Relaxed structures: LuGaO3

Biaxial strain was applied to LuGaO3 in the (11-20) plane. Positive strain is tensile. Indices refer to the conventional cell of the ordered crystal (P63/mmc). The atoms and the rest of the lattice relaxed, so that the only stress is the imposed one.

LuGaO3 (P63/mmc), unstable to distortion according to a learned potential, relaxed in PBE (VASP):
{"group": "P6_3/mmc", "cell": {"a": 3.458, "c": 11.721}, "sites": [["Ga", "2c", "1/3", "2/3", 0.25], ["Lu", "2a", 0, 0, 0], ["O", "2b", 0, 0, 0.25], ["O", "4f", "1/3", "2/3", 0.0851]]}

LuGaO3 (P63/mmc), -0.8% biaxial strain in the (11-20) plane, relaxed in PBE (VASP):
{"group": "Cmcm", "cell": {"a": 3.486, "b": 5.941, "c": 11.628}, "sites": [["Ga", "4c", 0, 0.3323, 0.75], ["Lu", "4a", 0, 0, 0], ["O", "4c", 0, 0.0027, 0.25], ["O", "8f", 0, 0.3346, 0.5848]]}

LuGaO3 (P63/mmc), -1.6% biaxial strain in the (11-20) plane, relaxed in PBE (VASP):
{"group": "Cmcm", "cell": {"a": 3.515, "b": 5.893, "c": 11.534}, "sites": [["Ga", "4c", 0, 0.3311, 0.75], ["Lu", "4a", 0, 0, 0], ["O", "4c", 0, 0.0055, 0.25], ["O", "8f", 0, 0.336, 0.5845]]}

LuGaO3 (P63/mmc), -2.4% biaxial strain in the (11-20) plane, relaxed in PBE (VASP):
{"group": "Cmcm", "cell": {"a": 3.547, "b": 5.845, "c": 11.44}, "sites": [["Ga", "4c", 0, 0.3296, 0.75], ["Lu", "4a", 0, 0, 0], ["O", "4c", 0, 0.0089, 0.25], ["O", "8f", 0, 0.3376, 0.5842]]}

LuGaO3 (P63/mmc), -2.4% biaxial strain in the (11-20) plane, other dimensions held, relaxed in PBE (VASP):
{"group": "Cmcm", "cell": {"a": 3.458, "b": 5.845, "c": 11.44}, "sites": [["Ga", "4c", 0, 0.332, 0.75], ["Lu", "4a", 0, 0, 0], ["O", "4c", 0, 0.0041, 0.25], ["O", "8f", 0, 0.3356, 0.5846]]}
